Relaxed structures: HfTiNbAu

In HfTiNbAu, every Au atom was replaced by Cu or Zn. Each began in the structure of HfTiNbAu, and the atoms and the lattice relaxed within its symmetry.

HfTiNbAu (P4mm), relaxed in vdW-DF3-opt1 (Quantum ESPRESSO):
{"group": "P4mm", "cell": {"a": 3.321, "c": 6.474}, "sites": [["Au", "1b", 0.5, 0.5, 0.7372], ["Hf", "1a", 0, 0, 0.0007], ["Nb", "1b", 0.5, 0.5, 0.2601], ["Ti", "1a", 0, 0, 0.4846]]}

HfTiNbAu (P4mm), relaxed in mBEEF (VASP):
{"group": "P4mm", "cell": {"a": 3.325, "c": 6.435}, "sites": [["Au", "1b", 0.5, 0.5, 0.7387], ["Hf", "1a", 0, 0, 0.9999], ["Nb", "1b", 0.5, 0.5, 0.2578], ["Ti", "1a", 0, 0, 0.4862]]}

HfTiNbAu (P4mm), relaxed in HSEsol (our DFT code):
{"group": "P4mm", "cell": {"a": 3.309, "c": 6.51}, "sites": [["Au", "1b", 0.5, 0.5, 0.7365], ["Hf", "1a", 0, 0, 0.0004], ["Nb", "1b", 0.5, 0.5, 0.2607], ["Ti", "1a", 0, 0, 0.485]]}

HfTiNbAu (P4mm), relaxed in HSE06 (our DFT code):
{"group": "P4mm", "cell": {"a": 3.335, "c": 6.584}, "sites": [["Au", "1b", 0.5, 0.5, 0.7364], ["Hf", "1a", 0, 0, 0.001], ["Nb", "1b", 0.5, 0.5, 0.2607], ["Ti", "1a", 0, 0, 0.4844]]}

HfTiNbAu (P4mm), relaxed in WC (SIESTA):
{"group": "P4mm", "cell": {"a": 3.312, "c": 6.5}, "sites": [["Au", "1b", 0.5, 0.5, 0.7375], ["Hf", "1a", 0, 0, 0.0004], ["Nb", "1b", 0.5, 0.5, 0.2599], ["Ti", "1a", 0, 0, 0.4848]]}

HfTiNbCu (P4mm), relaxed in vdW-DF3-opt1 (Quantum ESPRESSO):
{"group": "P4mm", "cell": {"a": 3.26, "c": 6.243}, "sites": [["Cu", "1b", 0.5, 0.5, 0.7349], ["Hf", "1a", 0, 0, 0.9869], ["Nb", "1b", 0.5, 0.5, 0.2621], ["Ti", "1a", 0, 0, 0.4986]]}

HfTiNbCu (P4mm), relaxed in r2SCAN (our DFT code):
{"group": "P4mm", "cell": {"a": 3.268, "c": 6.399}, "sites": [["Cu", "1b", 0.5, 0.5, 0.7339], ["Hf", "1a", 0, 0, 0.9865], ["Nb", "1b", 0.5, 0.5, 0.262], ["Ti", "1a", 0, 0, 0.5002]]}

HfTiNbCu (P4mm), relaxed in mBEEF (VASP):
{"group": "P4mm", "cell": {"a": 3.261, "c": 6.265}, "sites": [["Cu", "1b", 0.5, 0.5, 0.7388], ["Hf", "1a", 0, 0, 0.9887], ["Nb", "1b", 0.5, 0.5, 0.2585], ["Ti", "1a", 0, 0, 0.4966]]}

HfTiNbCu (P4mm), relaxed in HSEsol (our DFT code):
{"group": "P4mm", "cell": {"a": 3.251, "c": 6.364}, "sites": [["Cu", "1b", 0.5, 0.5, 0.7336], ["Hf", "1a", 0, 0, 0.9912], ["Nb", "1b", 0.5, 0.5, 0.2631], ["Ti", "1a", 0, 0, 0.4947]]}

HfTiNbCu (P4mm), relaxed in HSE06 (our DFT code):
{"group": "P4mm", "cell": {"a": 3.271, "c": 6.483}, "sites": [["Cu", "1b", 0.5, 0.5, 0.7327], ["Hf", "1a", 0, 0, 0.9927], ["Nb", "1b", 0.5, 0.5, 0.263], ["Ti", "1a", 0, 0, 0.4943]]}

HfTiNbCu (P4mm), relaxed in WC (SIESTA):
{"group": "P4mm", "cell": {"a": 3.253, "c": 6.276}, "sites": [["Cu", "1b", 0.5, 0.5, 0.735], ["Hf", "1a", 0, 0, 0.9865], ["Nb", "1b", 0.5, 0.5, 0.262], ["Ti", "1a", 0, 0, 0.4992]]}

HfTiNbZn (P4mm), relaxed in vdW-DF3-opt1 (Quantum ESPRESSO):
{"group": "P4mm", "cell": {"a": 3.314, "c": 6.258}, "sites": [["Hf", "1a", 0, 0, 0.9959], ["Nb", "1b", 0.5, 0.5, 0.2621], ["Ti", "1a", 0, 0, 0.4945], ["Zn", "1b", 0.5, 0.5, 0.7301]]}

HfTiNbZn (P4mm), relaxed in r2SCAN (our DFT code):
{"group": "P4mm", "cell": {"a": 3.324, "c": 6.422}, "sites": [["Hf", "1a", 0, 0, 0.9962], ["Nb", "1b", 0.5, 0.5, 0.263], ["Ti", "1a", 0, 0, 0.4946], ["Zn", "1b", 0.5, 0.5, 0.7289]]}

HfTiNbZn (P4mm), relaxed in mBEEF (VASP):
{"group": "P4mm", "cell": {"a": 3.318, "c": 6.311}, "sites": [["Hf", "1a", 0, 0, 0.9993], ["Nb", "1b", 0.5, 0.5, 0.2585], ["Ti", "1a", 0, 0, 0.4911], ["Zn", "1b", 0.5, 0.5, 0.7337]]}

HfTiNbZn (P4mm), relaxed in HSEsol (our DFT code):
{"group": "P4mm", "cell": {"a": 3.289, "c": 6.45}, "sites": [["Hf", "1a", 0, 0, 0.9981], ["Nb", "1b", 0.5, 0.5, 0.2645], ["Ti", "1a", 0, 0, 0.4936], ["Zn", "1b", 0.5, 0.5, 0.7264]]}

HfTiNbZn (P4mm), relaxed in HSE06 (our DFT code):
{"group": "P4mm", "cell": {"a": 3.306, "c": 6.591}, "sites": [["Hf", "1a", 0, 0, 0.9998], ["Nb", "1b", 0.5, 0.5, 0.2653], ["Ti", "1a", 0, 0, 0.4921], ["Zn", "1b", 0.5, 0.5, 0.7255]]}

HfTiNbZn (P4mm), relaxed in WC (SIESTA):
{"group": "P4mm", "cell": {"a": 3.316, "c": 6.252}, "sites": [["Hf", "1a", 0, 0, 0.9954], ["Nb", "1b", 0.5, 0.5, 0.2619], ["Ti", "1a", 0, 0, 0.4951], ["Zn", "1b", 0.5, 0.5, 0.7303]]}

HfTiNbCu (P4mm), held on the lattice of HfTiNbAu, relaxed in PBEsol (our DFT code):
{"group": "P4mm", "cell": {"a": 3.32, "c": 6.456}, "sites": [["Cu", "1b", 0.5, 0.5, 0.734], ["Hf", "1a", 0, 0, 0.9902], ["Nb", "1b", 0.5, 0.5, 0.2623], ["Ti", "1a", 0, 0, 0.4961]]}

HfTiNbCu (P4mm), held on the lattice of HfTiNbAu, relaxed in vdW-DF3-opt1 (Quantum ESPRESSO):
{"group": "P4mm", "cell": {"a": 3.321, "c": 6.474}, "sites": [["Cu", "1b", 0.5, 0.5, 0.7346], ["Hf", "1a", 0, 0, 0.99], ["Nb", "1b", 0.5, 0.5, 0.2621], ["Ti", "1a", 0, 0, 0.496]]}

HfTiNbCu (P4mm), held on the lattice of HfTiNbAu, relaxed in r2SCAN (our DFT code):
{"group": "P4mm", "cell": {"a": 3.346, "c": 6.529}, "sites": [["Cu", "1b", 0.5, 0.5, 0.7347], ["Hf", "1a", 0, 0, 0.9894], ["Nb", "1b", 0.5, 0.5, 0.2616], ["Ti", "1a", 0, 0, 0.4969]]}

HfTiNbCu (P4mm), held on the lattice of HfTiNbAu, relaxed in mBEEF (VASP):
{"group": "P4mm", "cell": {"a": 3.325, "c": 6.436}, "sites": [["Cu", "1b", 0.5, 0.5, 0.7348], ["Hf", "1a", 0, 0, 0.9931], ["Nb", "1b", 0.5, 0.5, 0.2597], ["Ti", "1a", 0, 0, 0.495]]}

HfTiNbCu (P4mm), held on the lattice of HfTiNbAu, relaxed in HSEsol (our DFT code):
{"group": "P4mm", "cell": {"a": 3.309, "c": 6.509}, "sites": [["Cu", "1b", 0.5, 0.5, 0.7334], ["Hf", "1a", 0, 0, 0.9943], ["Nb", "1b", 0.5, 0.5, 0.2629], ["Ti", "1a", 0, 0, 0.492]]}

HfTiNbCu (P4mm), held on the lattice of HfTiNbAu, relaxed in HSE06 (our DFT code):
{"group": "P4mm", "cell": {"a": 3.336, "c": 6.581}, "sites": [["Cu", "1b", 0.5, 0.5, 0.7331], ["Hf", "1a", 0, 0, 0.9958], ["Nb", "1b", 0.5, 0.5, 0.2628], ["Ti", "1a", 0, 0, 0.4909]]}

HfTiNbCu (P4mm), held on the lattice of HfTiNbAu, relaxed in WC (SIESTA):
{"group": "P4mm", "cell": {"a": 3.312, "c": 6.5}, "sites": [["Cu", "1b", 0.5, 0.5, 0.735], ["Hf", "1a", 0, 0, 0.9893], ["Nb", "1b", 0.5, 0.5, 0.2619], ["Ti", "1a", 0, 0, 0.4965]]}
